Orthorhombic Ti2PtAl3 from first principles

The starting structure is a calculated one, made by putting other elements into a structure from the Materials Project or the Crystallography Open Database and relaxing it with the learned potential PET-OMat.

How was it computed?
r2SCAN: meta-GGA DFT, gave the structure
HSE06: hybrid DFT, relaxed for itself

Computing times, on virtual CPUs of a shared AMD EPYC server
Method | k-points | One run
r2SCAN | 10×10×9 | 56 s on 1 CPU
r2SCAN+SOC | 10×10×9 | 2.2 min on 1 CPU
HSE06 | 8×8×7 | 54 s on 4 CPUs
HISS | 8×8×7 | 65 s on 4 CPUs
PBEsol+DMFT (w2dynamics) | 10×8×10 | not given
One run is the wall time to compute the 6-atom cell from scratch, at fixed geometry with those k-points, plus any analysis of its bands, orbitals and charges, which differs between methods. DMFT's k-points and times are for primitive cells, which can have fewer atoms, and one run covers its bands and all the iterations of its loop.

The plasma energy is the unscreened one, from the bands' slopes on the Fermi surface, which was sampled on a fine grid of its own, and not on the k-mesh. It is not the plasmon's energy, which is shifted by transitions between bands. Among metals that have been measured, Drude fits to optical data mostly come within 10% of such values for simple and noble metals. They are up to about 40% lower for transition metals and their compounds, and lower still for strongly correlated ones. The mean over directions is a root mean square. Spin-orbit coupling can matter with Pt: in tests on metals with 5d elements, it lowered the plasma energy by 5% typically and 17% at most. The resistivity is only the part that phonons cause in a perfect, ordered crystal, by the Boltzmann equation with harmonic phonons and no thermal expansion. In tests, half of 74 compounds measured 1.1 to 2 times r2SCAN's value, or 1.2 to 2.1 times PBEsol's, in part from their defects. A quarter measured more, carbides often several times as much, and a few about a third less than was computed. Spin-orbit coupling is left out, and can matter with Pt: in tests with Ta, W, Re, Ir and Pt, leaving it out put the resistivity 4 to 36% low. The mean over directions is the inverse of the mean conductivity, and is near a polycrystal's value. HSE06 tends to make a metal's bands too wide and its moments too large, so a GGA is often nearer to measurement.

Where are the atoms?
Orthorhombic, Cmmm (No. 65), with a = 3.806 Å, b = 12.054 Å, c = 4.014 Å
Al 2a (0, 0, 0), 4j (0, 0.1618, 1/2)
Ti 4i (0, 0.3343, 0)
Pt 2c (0, 1/2, 1/2)

What does the calculation predict?
Method | Formation energy (eV/atom) | Volume per atom (Å³) | Resistivity from phonons at 300 K (mean over directions), in μΩ cm | Drude plasma energy (mean over directions), in eV
r2SCAN | −0.723 | 15.35 | 25.3 | 3.75
HSE06 | −0.760 | 15.30 | n/a | n/a

It has no band gap in r2SCAN, and the states at the Fermi level are mainly Ti d. It has none in HSE06 or HISS either. The force field EAM disagrees on the volume per atom, giving 16.48 Å³. Dynamical mean-field theory (PBEsol+DMFT in w2dynamics; U = 3.7 eV and J = 0.57 eV on Ti d) describes the paramagnet at 600 K. Such results depend on U and J. The paramagnet is a Fermi liquid. It has a mass enhancement of 1.3 and no large unscreened d moment.

What is known of its stability?
At 0 K, r2SCAN finds no imaginary vibration in a supercell of 288 atoms.